Crystal record: Ca2Co2Ga (C2/c)

The starting structure is that of Ca2Pd2Ga (C2/c), with Pd replaced by Co.

VASP relaxed the atoms and the lattice in PBE, with PBE PAW potentials (Ca_pv, Co, Ga_d), a 520 eV cutoff, Gaussian smearing of 0.1 eV and 6×6×4 k-points along the computed cell's own vectors. The spins are collinear and spin–orbit coupling is left out, so no moment has an orbital part. An atom's moment is the part within a sphere round it, so the atoms' moments needn't add up to the cell's. In a test, such moments on V to Ni lay typically 0.2 to 0.4 μB from measured ordered moments. In a test, a search of spin orders like the one below ended with antiparallel spins for three in four known antiferromagnets, and with parallel ones for seven in eight ferromagnets.

Computing times, on virtual CPUs of a shared server
Method | k-points | Work | Runs | Total CPU time
PBE (VASP) | 6×6×4 | 1 cell of 10 atoms, relaxed | 5 | 3.6 h
A total includes any relaxation, mostly from another method's geometry, and further runs for band edges, spin states, other properties or references, whose cells and meshes can differ.

The PBE formation energy is against the pure elements, each relaxed by the same method, and has no fitted corrections. In a test on known compounds, such values lay typically 0.05 eV per atom from measured enthalpies, and over 0.18 in one case of ten. It doesn't show whether the crystal is stable against other compounds.

Property | Method and value
Net spin moment of the 10-atom cell | PBE gives 2.46 μB
Formation energy | PBE gives −0.106 eV/atom
Volume | PBE gives 19.44 Å³ per atom

In PBE the state given has parallel spins, and no gap or one of under 0.1 eV. Its spins started with sizes of 2.5 μB on Co. The crystal was first relaxed from a start with parallel spins, and two other patterns of signs were then tried at that geometry. The first state is the one given. The nearest other had antiparallel spins that cancel, and lay 1 meV per atom of Co above it. So small a difference leaves the true order open. The relaxation kept the symmetry of the atoms and their starting spins. Any distortions of under 0.02 Å were then averaged out.

The crystal is monoclinic, C2/c (No. 15), with a = 9.213 Å, b = 5.678 Å, c = 7.593 Å, β = 101.8°. These and the sites are of the conventional cell, and the computed one has 10 atoms.

Element | Site | Position | Spin moment in PBE (μB)
Ca | 8f | 0.3514, 0.1317, 0.3525 | −0.07
Co | 8f | 0.1408, 0.1445, 0.0052 | 0.77
Ga | 4e | 0, 0.1000, 1/4 | −0.05